Relaxed structures: WAu

In WAu, every W atom was replaced by Ti or Mo. Each began in the structure of WAu, and the atoms and the lattice relaxed within its symmetry.

WAu (Pm-3m), relaxed in PBEsol (ABINIT):
{"group": "Pm-3m", "cell": {"a": 3.198}, "sites": [["Au", "1a", 0, 0, 0], ["W", "1b", 0.5, 0.5, 0.5]]}

WAu (Pm-3m), relaxed in LDA (VASP):
{"group": "Pm-3m", "cell": {"a": 3.18}, "sites": [["Au", "1a", 0, 0, 0], ["W", "1b", 0.5, 0.5, 0.5]]}

TiAu (Pm-3m), spin-polarized, unstable to distortion according to a learned potential, relaxed in PBEsol (ABINIT):
{"group": "Pm-3m", "cell": {"a": 3.227}, "sites": [["Au", "1a", 0, 0, 0], ["Ti", "1b", 0.5, 0.5, 0.5]]}

TiAu (Pm-3m), held on the lattice of WAu, spin-polarized, relaxed in PBEsol (ABINIT):
{"group": "Pm-3m", "cell": {"a": 3.198}, "sites": [["Au", "1a", 0, 0, 0], ["Ti", "1b", 0.5, 0.5, 0.5]]}

TiAu (Pm-3m), held on the lattice of WAu, spin-polarized, relaxed in LDA (VASP) (doubtful):
{"group": "Pm-3m", "cell": {"a": 3.18}, "sites": [["Au", "1a", 0, 0, 0], ["Ti", "1b", 0.5, 0.5, 0.5]]}

TiAu (Pm-3m), held on the lattice of WAu, spin-polarized, relaxed in r2SCAN (VASP):
{"group": "Pm-3m", "cell": {"a": 3.213}, "sites": [["Au", "1a", 0, 0, 0], ["Ti", "1b", 0.5, 0.5, 0.5]]}
